Relaxed structures: PdGeTe

In PdGeTe, every Ge atom was replaced by Si or Sn. Each began in the structure of PdGeTe, and the atoms and the lattice relaxed within its symmetry.

PdGeTe (F-43m), relaxed in AM05 (Quantum ESPRESSO):
{"group": "F-43m", "cell": {"a": 6.368}, "sites": [["Ge", "4c", 0.25, 0.25, 0.25], ["Pd", "4a", 0, 0, 0], ["Te", "4d", 0.25, 0.25, 0.75]]}

PdGeTe (F-43m), relaxed in r2SCAN (our DFT code):
{"group": "F-43m", "cell": {"a": 6.424}, "sites": [["Ge", "4c", 0.25, 0.25, 0.25], ["Pd", "4a", 0, 0, 0], ["Te", "4d", 0.25, 0.25, 0.75]]}

PdGeTe (F-43m), relaxed in r2SCAN-L (VASP):
{"group": "F-43m", "cell": {"a": 6.463}, "sites": [["Ge", "4c", 0.25, 0.25, 0.25], ["Pd", "4a", 0, 0, 0], ["Te", "4d", 0.25, 0.25, 0.75]]}

PdGeTe (F-43m), relaxed in HSE06 (our DFT code):
{"group": "F-43m", "cell": {"a": 6.409}, "sites": [["Ge", "4c", 0.25, 0.25, 0.25], ["Pd", "4a", 0, 0, 0], ["Te", "4d", 0.25, 0.25, 0.75]]}

PdGeTe (F-43m), relaxed in HISS+SOC (our DFT code):
{"group": "F-43m", "cell": {"a": 6.404}, "sites": [["Ge", "4c", 0.25, 0.25, 0.25], ["Pd", "4a", 0, 0, 0], ["Te", "4d", 0.25, 0.25, 0.75]]}

PdSiTe (F-43m), relaxed in AM05 (Quantum ESPRESSO):
{"group": "F-43m", "cell": {"a": 6.286}, "sites": [["Pd", "4a", 0, 0, 0], ["Si", "4c", 0.25, 0.25, 0.25], ["Te", "4d", 0.25, 0.25, 0.75]]}

PdSiTe (F-43m), relaxed in r2SCAN (our DFT code):
{"group": "F-43m", "cell": {"a": 6.343}, "sites": [["Pd", "4a", 0, 0, 0], ["Si", "4c", 0.25, 0.25, 0.25], ["Te", "4d", 0.25, 0.25, 0.75]]}

PdSiTe (F-43m), relaxed in r2SCAN-L (VASP):
{"group": "F-43m", "cell": {"a": 6.379}, "sites": [["Pd", "4a", 0, 0, 0], ["Si", "4c", 0.25, 0.25, 0.25], ["Te", "4d", 0.25, 0.25, 0.75]]}

PdSiTe (F-43m), relaxed in HSE06 (our DFT code):
{"group": "F-43m", "cell": {"a": 6.319}, "sites": [["Pd", "4a", 0, 0, 0], ["Si", "4c", 0.25, 0.25, 0.25], ["Te", "4d", 0.25, 0.25, 0.75]]}

PdSiTe (F-43m), relaxed in HISS+SOC (our DFT code):
{"group": "F-43m", "cell": {"a": 6.317}, "sites": [["Pd", "4a", 0, 0, 0], ["Si", "4c", 0.25, 0.25, 0.25], ["Te", "4d", 0.25, 0.25, 0.75]]}

PdSnTe (F-43m), relaxed in AM05 (Quantum ESPRESSO):
{"group": "F-43m", "cell": {"a": 6.592}, "sites": [["Pd", "4a", 0, 0, 0], ["Sn", "4c", 0.25, 0.25, 0.25], ["Te", "4d", 0.25, 0.25, 0.75]]}

PdSnTe (F-43m), relaxed in r2SCAN (our DFT code):
{"group": "F-43m", "cell": {"a": 6.664}, "sites": [["Pd", "4a", 0, 0, 0], ["Sn", "4c", 0.25, 0.25, 0.25], ["Te", "4d", 0.25, 0.25, 0.75]]}

PdSnTe (F-43m), relaxed in r2SCAN-L (VASP):
{"group": "F-43m", "cell": {"a": 6.705}, "sites": [["Pd", "4a", 0, 0, 0], ["Sn", "4c", 0.25, 0.25, 0.25], ["Te", "4d", 0.25, 0.25, 0.75]]}

PdSnTe (F-43m), relaxed in HSE06 (our DFT code):
{"group": "F-43m", "cell": {"a": 6.652}, "sites": [["Pd", "4a", 0, 0, 0], ["Sn", "4c", 0.25, 0.25, 0.25], ["Te", "4d", 0.25, 0.25, 0.75]]}

PdSnTe (F-43m), relaxed in HISS+SOC (our DFT code):
{"group": "F-43m", "cell": {"a": 6.647}, "sites": [["Pd", "4a", 0, 0, 0], ["Sn", "4c", 0.25, 0.25, 0.25], ["Te", "4d", 0.25, 0.25, 0.75]]}

PdSiTe (F-43m), held on the lattice of PdGeTe, relaxed in PBEsol (our DFT code):
{"group": "F-43m", "cell": {"a": 6.359}, "sites": [["Pd", "4a", 0, 0, 0], ["Si", "4c", 0.25, 0.25, 0.25], ["Te", "4d", 0.25, 0.25, 0.75]]}

PdSiTe (F-43m), held on the lattice of PdGeTe, relaxed in AM05 (Quantum ESPRESSO):
{"group": "F-43m", "cell": {"a": 6.368}, "sites": [["Pd", "4a", 0, 0, 0], ["Si", "4c", 0.25, 0.25, 0.25], ["Te", "4d", 0.25, 0.25, 0.75]]}

PdSiTe (F-43m), held on the lattice of PdGeTe, relaxed in r2SCAN (our DFT code):
{"group": "F-43m", "cell": {"a": 6.424}, "sites": [["Pd", "4a", 0, 0, 0], ["Si", "4c", 0.25, 0.25, 0.25], ["Te", "4d", 0.25, 0.25, 0.75]]}

PdSiTe (F-43m), held on the lattice of PdGeTe, relaxed in r2SCAN-L (VASP):
{"group": "F-43m", "cell": {"a": 6.463}, "sites": [["Pd", "4a", 0, 0, 0], ["Si", "4c", 0.25, 0.25, 0.25], ["Te", "4d", 0.25, 0.25, 0.75]]}

PdSiTe (F-43m), held on the lattice of PdGeTe, relaxed in HSE06 (our DFT code):
{"group": "F-43m", "cell": {"a": 6.409}, "sites": [["Pd", "4a", 0, 0, 0], ["Si", "4c", 0.25, 0.25, 0.25], ["Te", "4d", 0.25, 0.25, 0.75]]}

PdSiTe (F-43m), held on the lattice of PdGeTe, relaxed in HISS+SOC (our DFT code):
{"group": "F-43m", "cell": {"a": 6.404}, "sites": [["Pd", "4a", 0, 0, 0], ["Si", "4c", 0.25, 0.25, 0.25], ["Te", "4d", 0.25, 0.25, 0.75]]}
